Computed properties of Ga3B3As5N (P31m)

This crystal was derived from GaBN2 (P3m1; itself made from GaN by substitution) by replacing 83.3% of the N by As in an ordered pattern.

Structure relaxed by PBEsol in the program VASP. Also run on that structure: mBJ (VASP).

Computing times, on virtual CPUs of a shared AMD EPYC server
Method | k-points | One run
PBEsol (VASP) | 5×6×6 | 3.5 min on 1 CPU
mBJ (VASP) | 5×6×6 | 5.7 min on 1 CPU
One run is the wall time to compute the 12-atom cell from scratch, at fixed geometry with those k-points, plus any analysis of its bands, orbitals and charges, which differs between methods.

data_Ga3B3As5N
_symmetry_space_group_name_H-M 'P31m'
_symmetry_Int_Tables_number 157
_cell_length_a 6.118
_cell_length_b 6.118
_cell_length_c 5.887
_cell_angle_alpha 90
_cell_angle_beta 90
_cell_angle_gamma 120
loop_
_atom_site_label
_atom_site_fract_x
_atom_site_fract_y
_atom_site_fract_z
B1 0.3333 0.6667 0.9908
B2 0 0 0.0732
As1 0 0.321 0.9028
As2 0.3333 0.6667 0.3435
N1 0 0 0.3338
Ga1 0 0.2831 0.4887

Ga has 3 As at 2.37 to 2.45 and 1 N at 1.96 Å.

Property | Method and value
Band gap (eV) | PBEsol gives 0.99, mBJ gives 1.68
Formation energy (eV/atom) | PBEsol gives −0.087
Volume per atom (Å³) | PBEsol gives 15.90
Bulk modulus (GPa) | PBEsol gives 109
Harmonic-mean electron mass (m_e) | PBEsol gives 0.355
Harmonic-mean hole mass (m_e) | PBEsol gives 0.27
Shear modulus (GPa) | PBEsol gives 76
Debye temperature from elasticity (K) | PBEsol gives 488

In PBEsol the gap is indirect; the valence edge is mainly As p and N p.

At 0 K, PBEsol finds no imaginary vibration at the zone centre. Its PBEsol energy of mixing from GaBN2 and GaBAs2 in the P3m1 structure is −35 meV/atom.